Relaxed structures: NiSi

Films of NiSi with (100) faces were cut to different thicknesses. Each has the bulk's composition, and bare surfaces. The in-plane lattice was held at the bulk's, and all atoms relaxed.

The (100) surface of NiSi (Pmmn), 5.9 Å film, relaxed in PBEsol (GPAW):
8
Lattice="3.2583 0 0 0 4.69 0 0 0 17.4489" pbc="T T F"
Si 1.629 0.691 6.535
Ni 1.629 3.033 6.658
Si 0 3.934 7.926
Ni 0 1.575 7.986
Si 1.629 0.756 9.523
Ni 1.629 3.115 9.463
Ni 0 1.657 10.791
Si 0 3.999 10.914

The (100) surface of NiSi (Pmmn), 7.4 Å film, relaxed in PBEsol (GPAW):
10
Lattice="3.2583 0 0 0 4.69 0 0 0 18.9319" pbc="T T F"
Si 1.629 0.722 6.516
Ni 1.629 3.055 6.65
Si 0 3.964 7.916
Ni 0 1.606 7.999
Si 1.629 0.757 9.466
Ni 1.629 3.128 9.466
Ni 0 1.606 10.933
Si 0 3.964 11.016
Ni 1.629 3.055 12.282
Si 1.629 0.722 12.416

The (100) surface of NiSi (Pmmn), 8.9 Å film, relaxed in PBEsol (GPAW):
12
Lattice="3.2583 0 0 0 4.69 0 0 0 20.4148" pbc="T T F"
Si 1.629 0.714 6.525
Ni 1.629 3.042 6.664
Si 0 3.949 7.921
Ni 0 1.593 8.01
Si 1.629 0.734 9.462
Ni 1.629 3.095 9.489
Ni 0 1.595 10.926
Si 0 3.955 10.953
Ni 1.629 3.097 12.405
Si 1.629 0.741 12.494
Ni 0 1.648 13.751
Si 0 3.976 13.89

The (100) surface of NiSi (Pmmn), 10.4 Å film, relaxed in PBEsol (GPAW):
14
Lattice="3.2583 0 0 0 4.69 0 0 0 21.8978" pbc="T T F"
Si 1.629 0.717 6.536
Ni 1.629 3.05 6.68
Si 0 3.957 7.923
Ni 0 1.6 8.006
Si 1.629 0.752 9.463
Ni 1.629 3.106 9.483
Ni 0 1.623 10.949
Si 0 3.973 10.949
Si 1.629 0.752 12.435
Ni 1.629 3.106 12.415
Ni 0 1.6 13.892
Si 0 3.957 13.975
Ni 1.629 3.05 15.218
Si 1.629 0.717 15.362
